Crystal record: Cd3Y4Fe2 (P2/m)

This crystal was modelled from Mg3Y4Fe2 (P2/m) by replacing Mg by Cd.

r2SCAN: meta-GGA DFT, gave the structure
HSE06: hybrid DFT, relaxed for itself
PBEsol: plane-wave DFT, relaxed for itself

Computing times, on virtual CPUs of a shared Intel Xeon server
Method | k-points | One run
r2SCAN | 4×8×4 | 1.8 min on 2 CPUs
PBEsol | 4×8×4 | 3.2 min on 1 CPU
r2SCAN (second run) | 4×8×4 | 2.2 min on 2 CPUs
HSE06 | 4×8×4 | 3.1 min on 12 CPUs
PBEsol+DMFT (w2dynamics) | 10×6×4 | not given
One run is the wall time to compute the 9-atom cell from scratch, at fixed geometry with those k-points, plus any analysis of its bands, orbitals and charges, which differs between methods. DMFT's k-points and times are for primitive cells, which can have fewer atoms, and one run covers its bands and all the iterations of its loop.

r2SCAN tends to overstate a metal's moments. HSE06 tends to make a metal's bands too wide and its moments too large, so a GGA is often nearer to measurement. The density of states is a broadened average over interpolated bands, and can be 20% or more from the value at the Fermi level itself. Bulk Cd3Y4Fe2 was computed with parallel spins. At its relaxed geometry under PBEsol, one antiparallel start ends within 15 meV per magnetic atom, so the true order is left open. That test may not hold for r2SCAN, which finds much larger moments.

Property | r2SCAN | HSE06 | PBEsol
Formation energy (eV/atom) | −0.181 | −0.184 | −0.204
Spin moment per atom (μB) | 0.37 | 0.45 | 0.27
Volume per atom (Å³) | 23.40 | 24.22 | 22.09
Bulk modulus (GPa) | 58 | n/a | 63
Density of states at E_F (states/eV per atom) | 0.69 | 0.58 | 0.89
Shear modulus (GPa) | 27 | n/a | n/a

It has no band gap in r2SCAN. It has none in HSE06 either. Dynamical mean-field theory (PBEsol+DMFT in w2dynamics; U = 6.6 eV and J = 0.82 eV on Fe d) describes the paramagnet at 600 K. Such results depend on U and J. The paramagnet is a metal whose quasiparticles are damped, so its mass enhancement is rough. It has a mass enhancement of 2.1 and unscreened d moments of up to 1.3 μB.

At 0 K, PBEsol finds no imaginary vibration at the zone centre, though the machine-learned potential MACE-MPA-0 finds a vibration that is very soft or unstable.

data_Cd3Y4Fe2
_symmetry_space_group_name_H-M 'P2/m'
_symmetry_Int_Tables_number 10
_cell_length_a 7.456
_cell_length_b 3.687
_cell_length_c 8.072
_cell_angle_alpha 90
_cell_angle_beta 108.35
_cell_angle_gamma 90
loop_
_atom_site_label
_atom_site_fract_x
_atom_site_fract_y
_atom_site_fract_z
Cd1 0 0.5 0
Cd2 0.2986 0.5 0.5115
Fe1 0.6421 0.5 0.0958
Y1 0.0863 0 0.7214
Y2 0.3887 0 0.197